Monoclinic Ni2Ta4S11O from first principles

Ni2Ta4S11O was modelled from NiTa2O6 (P42/mnm) by replacing 91.7% of the O by S in an ordered pattern.

How was it computed?
Structure relaxed by r2SCAN in our DFT code. Relaxed separately: PBEsol (our DFT code).

Computing times, on virtual CPUs of a shared AMD EPYC server
Method | k-points | One run
r2SCAN (our DFT code) | 7×7×4 | 2.6 min on 2 CPUs
PBEsol (our DFT code) | 7×7×4 | 3 min on 1 CPU
r2SCAN+rVV10 (our DFT code) | 7×7×4 | 1.8 min on 2 CPUs
HSE06 (VASP) | 4×4×2 | not given
One run is the wall time to compute the 18-atom cell from scratch, at fixed geometry with those k-points, plus any analysis of its bands, orbitals and charges, which differs between methods.

A machine-learned potential finds that this structure, once disturbed, distorts and gains at least 10 meV per atom. The properties listed below are for a state with no moment on Ni. The formation energy's elemental references include the S8 molecule. The density of states is a broadened average over interpolated bands, and can be 20% or more from the value at the Fermi level itself.

Where are the atoms?
data_Ni2Ta4S11O
_symmetry_space_group_name_H-M 'Cm'
_symmetry_Int_Tables_number 8
_cell_length_a 8.177
_cell_length_b 8.017
_cell_length_c 10.316
_cell_angle_alpha 90
_cell_angle_beta 92.48
_cell_angle_gamma 90
loop_
_atom_site_label
_atom_site_fract_x
_atom_site_fract_y
_atom_site_fract_z
S1 0.0083 0.2852 0.0054
S2 0.1964 0 0.4925
S3 0.7845 0 0.4981
S4 0.4801 0.1897 0.3323
S5 0.0024 0.3103 0.6619
S6 0.2087 0 0.829
O1 0.7836 0 0.1994
S7 0.8144 0 0.8348
S8 0.1739 0 0.1649
Ni1 0.0179 0 0.9883
Ni2 0.4867 0 0.4979
Ta1 0.9801 0 0.329
Ta2 0.001 0 0.6566
Ta3 0.5093 0 0.847
Ta4 0.5618 0 0.1634

What does the calculation predict?
Property | r2SCAN | PBEsol
Formation energy (eV/atom) | −0.960 | −0.853
Volume per atom (Å³) | 18.77 | 18.07
Density of states within 0.4 eV of E_F (states/eV per atom) | 0.41 | 0.47

It has no band gap in r2SCAN, and the states at the Fermi level are mainly S p and Ni d. The hybrid HSE06 in our DFT code has no result, as its relaxation didn't settle in 14 steps. PBEsol+DMFT in the program w2dynamics has no result, as it moved more charge than its fixed density allows.

What is known of its stability?
At 0 K, r2SCAN finds no imaginary vibration at the zone centre, though PBEsol finds it unstable, with imaginary vibration at the zone centre (down to 42i cm⁻¹).